Relaxed structures: W2Mo2SeTe7

In W2Mo2SeTe7, a fraction x of the Se atoms was replaced by S. Every composition used one cell of 24 atoms with 2 of these sites, and the atoms and the lattice relaxed.

W2Mo2SeTe7 (Cm), relaxed in rev-vdW-DF2 (Quantum ESPRESSO):
{"group": "Cm", "cell": {"a": 28.826, "b": 3.51, "c": 6.08, "beta": 102.17}, "sites": [["Mo", "2a", 0.1229, 0.5, 0.9623], ["Mo", "2a", 0.3755, 0, 0.0436], ["Se", "2a", 0.0661, 0.5, 0.2336], ["Te", "2a", 0.0585, 0, 0.7252], ["Te", "2a", 0.1867, 0, 0.8524], ["Te", "2a", 0.1889, 0.5, 0.3562], ["Te", "2a", 0.3107, 0.5, 0.1437], ["Te", "2a", 0.3111, 0, 0.6448], ["Te", "2a", 0.4403, 0, 0.7751], ["Te", "2a", 0.4406, 0.5, 0.2723], ["W", "2a", 0.1226, 0, 0.4499], ["W", "2a", 0.3758, 0.5, 0.5409]]}

W4Mo4SeSTe14 (P1), relaxed in rev-vdW-DF2 (Quantum ESPRESSO) (doubtful: two programs disagree under rev-vdW-DF2):
24
Lattice="0 -7.0012 -0.0001 6.0617 3.5006 -0.0014 -3.0326 -1.7502 14.1016" pbc="T T T"
Te 2.02 -3.502 1.637
Te 2.019 0.003 1.637
Se 5.042 1.751 1.85
S 5.041 -1.75 2.001
W 4.09 -3.469 3.443
W 4.09 -0.03 3.443
Mo 0.94 -5.251 3.454
Mo 0.973 -1.75 3.45
Te 2.026 -3.502 5.245
Te 2.026 0.002 5.245
Te -1.02 -1.75 5.303
Te -1.016 -5.251 5.356
Te 1.014 -5.252 8.761
Te 4.04 -3.502 8.772
Te 1.013 -1.75 8.759
Te 4.039 0.001 8.773
W -0.999 -5.252 10.598
Mo 2.012 -3.5 10.588
W -0.998 -1.75 10.599
Mo 2.011 -0.001 10.591
Te -2.031 -7.001 12.419
Te 1.023 -5.249 12.43
Te -2.029 -3.501 12.418
Te 1.023 -1.752 12.431

W2Mo2STe7 (Cm), relaxed in r2SCAN+rVV10 (VASP):
{"group": "Cm", "cell": {"a": 28.913, "b": 3.494, "c": 6.05, "beta": 102.0}, "sites": [["Mo", "2a", 0.1219, 0.5, 0.9671], ["Mo", "2a", 0.3756, 0, 0.043], ["S", "2a", 0.0711, 0.5, 0.2412], ["Te", "2a", 0.058, 0, 0.7251], ["Te", "2a", 0.1846, 0, 0.8502], ["Te", "2a", 0.1885, 0.5, 0.357], ["Te", "2a", 0.3112, 0.5, 0.1434], ["Te", "2a", 0.3118, 0, 0.6446], ["Te", "2a", 0.4398, 0, 0.7734], ["Te", "2a", 0.4404, 0.5, 0.2703], ["W", "2a", 0.1217, 0, 0.4453], ["W", "2a", 0.3759, 0.5, 0.5394]]}

W2Mo2STe7 (started in Cm), relaxed in rev-vdW-DF2 (Quantum ESPRESSO):
24
Lattice="-0.0001 -6.9832 0.0005 6.0441 3.4916 -0.0019 -3.024 -1.7471 14.0971" pbc="T T T"
Te 2.012 -3.492 1.62
Te 2.012 0 1.62
S 5.02 -1.746 1.984
S 5.02 1.746 1.984
Mo 0.936 -5.238 3.436
W 4.089 -3.492 3.427
Mo 0.936 -1.746 3.436
W 4.089 0 3.427
Te 2.019 -3.492 5.224
Te 2.019 0 5.223
Te -1.019 -5.237 5.333
Te -1.019 -1.746 5.333
Te 1.014 -5.238 8.753
Te 4.03 -3.493 8.767
Te 1.014 -1.747 8.752
Te 4.03 -0.001 8.766
W -0.991 -5.238 10.596
Mo 2.007 -3.493 10.586
W -0.991 -1.747 10.596
Mo 2.007 -0.001 10.585
Te -2.022 -6.984 12.417
Te 1.025 -5.238 12.433
Te -2.022 -3.493 12.417
Te 1.025 -1.747 12.432
